Computed properties of RuCoNiPdSi8 (R3m)

This crystal was derived from RuCoNi2Si8 (R-3m; itself made from CoSi2 by substitution) by replacing 50% of the Ni by Pd in an ordered pattern.

Method
We optimised the atoms and lattice with plane-wave PBE, keeping the symmetry. For comparison we relaxed it with the machine-learned potential PET-OMat-S and r2SCAN.

Computing times, on virtual CPUs of a shared Intel Xeon (Granite Rapids) server
Method | k-points | One run
PBE | 10×10×10 | 4.9 min on 1 CPU
r2SCAN | 10×10×10 | 3.8 min on 2 CPUs
PET-OMat-S | n/a | under 1 s on 1 CPU
One run is the wall time to compute the 12-atom cell from scratch, at fixed geometry with those k-points, plus any analysis of its bands, orbitals and charges, which differs between methods.

The density of states is a broadened average over interpolated bands, and can be 20% or more from the value at the Fermi level itself. The properties listed below are for a state with no moment on Co or Ni.

Properties
Property | PBE | PET-OMat-S | r2SCAN
Formation energy (eV/atom) | −0.344 | −0.342 | −0.324
Volume per atom (Å³) | 14.36 | 14.34 | 13.96
Bulk modulus (GPa) | n/a | 147 | n/a
Density of states within 0.4 eV of E_F (states/eV per atom) | 0.29 | n/a | 0.26

It has no band gap in PBE.

Stability
At 0 K, PET-OMat-S finds no imaginary vibration at the zone centre.

Structure
The crystal is trigonal (R3m). Its primitive cell in extended XYZ format, in Å:
12
Lattice="1.9437 1.1222 13.1637 -1.9437 1.1222 13.1637 0 -2.2444 13.1637" pbc="T T T"
Si 0 0 27.16
Si 0 0 2.316
Si 0 0 36.909
Si 0 0 12.122
Si 0 0 7.404
Si 0 0 22.167
Si 0 0 17.591
Si 0 0 32.297
Co 0 0 19.862
Pd 0 0 29.737
Ni 0 0 9.761
Ru 0 0 39.364